Ni2CuSi (I4/mmm)

Ni2CuSi was derived from Ni2CuGe (I4/mmm) by replacing Ge by Si.

Method
The geometry is from r2SCAN (our DFT code, 500 eV cutoff) under symmetry constraints. Values from PBEsol (our DFT code) follow a separate relaxation.

Computing times, on virtual CPUs of a shared AMD EPYC server
Method | k-points | One run
r2SCAN (our DFT code) | 14×14×14 | 52 s on 1 CPU
PBEsol (our DFT code) | 14×14×14 | 27 s on 1 CPU
MVS (VASP) | 14×14×14 | not given
SCAN (VASP) | 14×14×14 | not given
HSE06 (our DFT code) | 11×11×11 | 31 s on 6 CPUs
One run is the wall time to compute the 4-atom cell from scratch, at fixed geometry with those k-points, plus any analysis of its bands, orbitals and charges, which differs between methods.

The properties listed below are for a state with no moment on Ni. The plasma energy is the unscreened one, from the bands' slopes on the Fermi surface, which was sampled on a fine grid of its own, and not on the k-mesh. It is not the plasmon's energy, which is shifted by transitions between bands. Among metals that have been measured, Drude fits to optical data mostly come within 10% of such values for simple and noble metals. They are up to about 40% lower for transition metals and their compounds, and lower still for strongly correlated ones. The mean over directions is a root mean square. The product ρλ of resistivity and mean free path follows from the Fermi surface alone, which was sampled on a fine grid of its own, and not on the k-mesh. It assumes one mean free path λ for all electrons, and gives neither ρ nor λ by itself. The smaller it is, the less resistivity a thin film's or wire's surfaces add. As a guide to real films it is rough: among metals that have been measured, fits to resistivity against thickness match it for some, and are larger for most, at times tenfold. The mean over directions is a harmonic one, and can be far from the value in any one direction: here the values in the basal plane and along c differ by a factor of up to 1.7.

Properties
Method | Formation energy (eV/atom) | Volume per atom (Å³) | Drude plasma energy (mean over directions), in eV | Resistivity times mean free path, ρλ (mean over directions), in 10⁻¹⁶ Ω m²
r2SCAN | −0.336 | 10.72 | 6.71 | 7.73
PBEsol | −0.408 | 10.68 | 6.61 | 7.86

It has no band gap in r2SCAN, and the states at the Fermi level are mainly Ni d. It has none in HSE06 either.

Stability
At 0 K, PBEsol finds an imaginary vibration in a supercell of 500 atoms, which may only come from too few k-points, though PBEsol in the program VASP finds no imaginary vibration at the zone centre.

Structure
The crystal is tetragonal (I4/mmm). Its primitive cell in JSON:
{"lattice_angstrom": [[-1.817, 1.817, 3.2481], [1.817, -1.817, 3.2481], [1.817, 1.817, -3.2481]], "species": ["Ni", "Ni", "Cu", "Si"], "fractional": [[0.75, 0.25, 0.5], [0.25, 0.75, 0.5], [0.0, 0.0, 0.0], [0.5, 0.5, 0.0]]}